Relaxed structures: Ga4SeS3

In Ga4SeS3, every Ga atom was replaced by Al or In. Each began in the structure of Ga4SeS3, and the atoms and the lattice relaxed within its symmetry.

Al4SeS3 (P3m1), relaxed in LDA (GPAW):
{"group": "P3m1", "cell": {"a": 3.564, "c": 15.75}, "sites": [["Al", "1b", "1/3", "2/3", 0.1711], ["Al", "1b", "1/3", "2/3", 0.3341], ["Al", "1c", "2/3", "1/3", 0.6631], ["Al", "1c", "2/3", "1/3", 0.826], ["S", "1b", "1/3", "2/3", 0.5966], ["S", "1c", "2/3", "1/3", 0.1045], ["S", "1c", "2/3", "1/3", 0.4006], ["Se", "1b", "1/3", "2/3", 0.904]]}

In4SeS3 (P3m1), relaxed in LDA (GPAW):
{"group": "P3m1", "cell": {"a": 3.848, "c": 16.028}, "sites": [["In", "1b", "1/3", "2/3", 0.1672], ["In", "1b", "1/3", "2/3", 0.3382], ["In", "1c", "2/3", "1/3", 0.6594], ["In", "1c", "2/3", "1/3", 0.8299], ["S", "1b", "1/3", "2/3", 0.5874], ["S", "1c", "2/3", "1/3", 0.095], ["S", "1c", "2/3", "1/3", 0.41], ["Se", "1b", "1/3", "2/3", 0.913]]}

Al4SeS3 (P3m1), held on the lattice of Ga4SeS3, relaxed in PBE+D3(BJ) (VASP):
{"group": "P3m1", "cell": {"a": 3.634, "c": 15.537}, "sites": [["Al", "1b", "1/3", "2/3", 0.1702], ["Al", "1b", "1/3", "2/3", 0.3351], ["Al", "1c", "2/3", "1/3", 0.6619], ["Al", "1c", "2/3", "1/3", 0.8267], ["S", "1b", "1/3", "2/3", 0.5962], ["S", "1c", "2/3", "1/3", 0.1044], ["S", "1c", "2/3", "1/3", 0.4008], ["Se", "1b", "1/3", "2/3", 0.9048]]}

Al4SeS3 (P3m1), held on the lattice of Ga4SeS3, relaxed in LDA (GPAW):
{"group": "P3m1", "cell": {"a": 3.599, "c": 15.379}, "sites": [["Al", "1b", "1/3", "2/3", 0.1695], ["Al", "1b", "1/3", "2/3", 0.3358], ["Al", "1c", "2/3", "1/3", 0.6613], ["Al", "1c", "2/3", "1/3", 0.8275], ["S", "1b", "1/3", "2/3", 0.5946], ["S", "1c", "2/3", "1/3", 0.1028], ["S", "1c", "2/3", "1/3", 0.4024], ["Se", "1b", "1/3", "2/3", 0.906]]}
